Relaxed structures: ScSe

In ScSe, one Sc atom in 16 was replaced by V, Zr or La. All runs used one cell of 32 atoms, in which the atoms and the lattice relaxed.

ScSe (Fm-3m), relaxed in SG4 (VASP):
{"group": "Fm-3m", "cell": {"a": 5.394}, "sites": [["Sc", "4a", 0, 0, 0], ["Se", "4b", 0, 0, 0.5]]}

V substituting for Sc in ScSe (Fm-3m), 1 in 16, spin-polarized, relaxed in r2SCAN (our DFT code):
{"group": "Im-3m", "cell": {"a": 10.912}, "sites": [["Sc", "6b", 0, 0, 0.5], ["Sc", "24h", 0, 0.2551, 0.2551], ["Se", "8c", 0.25, 0.25, 0.25], ["Se", "12d", 0, 0.25, 0.5], ["Se", "12e", 0, 0, 0.2446], ["V", "2a", 0, 0, 0]]}

V substituting for Sc in ScSe (Fm-3m), 1 in 16, spin-polarized, relaxed in PBEsol (our DFT code):
{"group": "Im-3m", "cell": {"a": 10.772}, "sites": [["Sc", "6b", 0, 0, 0.5], ["Sc", "24h", 0, 0.2532, 0.2532], ["Se", "8c", 0.25, 0.25, 0.25], ["Se", "12d", 0, 0.25, 0.5], ["Se", "12e", 0, 0, 0.2438], ["V", "2a", 0, 0, 0]]}

V substituting for Sc in ScSe (Fm-3m), 1 in 16, spin-polarized, relaxed in HSE06 (our DFT code):
{"group": "Im-3m", "cell": {"a": 10.877}, "sites": [["Sc", "6b", 0, 0, 0.5], ["Sc", "24h", 0, 0.2568, 0.2568], ["Se", "8c", 0.25, 0.25, 0.25], ["Se", "12d", 0, 0.25, 0.5], ["Se", "12e", 0, 0, 0.2447], ["V", "2a", 0, 0, 0]]}

Zr substituting for Sc in ScSe (Fm-3m), 1 in 16, relaxed in r2SCAN (our DFT code):
32
Lattice="5.4621 -5.4617 -5.4616 5.463 5.4625 -5.4616 5.4623 -5.4616 5.4618" pbc="T T T"
Sc 10.91 -2.688 -8.219
Se 13.643 -2.726 -8.181
Se 10.913 0.008 -8.148
Se 8.208 -5.455 -5.452
Se 13.605 -5.457 -5.453
Se 10.914 -2.726 -5.452
Se 8.18 0.006 -5.451
Sc 10.912 -5.457 -5.449
Zr 16.359 -5.457 -5.445
Sc 8.149 -2.755 -5.45
Sc 13.681 -2.766 -5.45
Sc 10.909 0.004 -5.449
Sc 8.147 2.77 -5.45
Sc 8.147 -5.457 -2.754
Sc 13.681 -5.457 -2.761
Sc 5.448 -2.761 -2.757
Sc 10.91 -8.221 -2.685
Se 13.642 -8.188 -2.719
Se 10.912 -5.455 -2.718
Se 8.18 -2.726 -2.72
Sc 10.911 -2.69 -2.687
Se 13.643 -2.726 -2.72
Se 5.45 0.006 -2.719
Sc 8.217 0.004 -2.683
Se 10.914 0.006 -2.746
Se 10.914 -8.157 0.01
Se 8.179 -5.456 0.01
Sc 10.91 -5.457 0.013
Se 10.913 -2.757 0.01
Se 5.449 -2.728 0.011
Sc 8.218 -2.686 0.012
Sc 8.149 -5.457 2.772

La substituting for Sc in ScSe (Fm-3m), 1 in 16, relaxed in r2SCAN (our DFT code):
{"group": "Im-3m", "cell": {"a": 11.022}, "sites": [["La", "2a", 0, 0, 0], ["Sc", "6b", 0, 0, 0.5], ["Sc", "24h", 0, 0.2495, 0.2495], ["Se", "8c", 0.25, 0.25, 0.25], ["Se", "12d", 0, 0.25, 0.5], ["Se", "12e", 0, 0, 0.2626]]}

La substituting for Sc in ScSe (Fm-3m), 1 in 16, relaxed in PBEsol (our DFT code):
{"group": "Im-3m", "cell": {"a": 10.888}, "sites": [["La", "2a", 0, 0, 0], ["Sc", "6b", 0, 0, 0.5], ["Sc", "24h", 0, 0.2498, 0.2498], ["Se", "8c", 0.25, 0.25, 0.25], ["Se", "12d", 0, 0.25, 0.5], ["Se", "12e", 0, 0, 0.2624]]}

La substituting for Sc in ScSe (Fm-3m), 1 in 16, relaxed in SG4 (VASP):
{"group": "Im-3m", "cell": {"a": 10.881}, "sites": [["La", "2a", 0, 0, 0], ["Sc", "6b", 0, 0, 0.5], ["Sc", "24h", 0, 0.2499, 0.2499], ["Se", "8c", 0.25, 0.25, 0.25], ["Se", "12d", 0, 0.25, 0.5], ["Se", "12e", 0, 0, 0.2622]]}

La substituting for Sc in ScSe (Fm-3m), 1 in 16, relaxed in HSE06 (our DFT code):
{"group": "Im-3m", "cell": {"a": 10.974}, "sites": [["La", "2a", 0, 0, 0], ["Sc", "6b", 0, 0, 0.5], ["Sc", "24h", 0, 0.2472, 0.2472], ["Se", "8c", 0.25, 0.25, 0.25], ["Se", "12d", 0, 0.25, 0.5], ["Se", "12e", 0, 0, 0.2631]]}
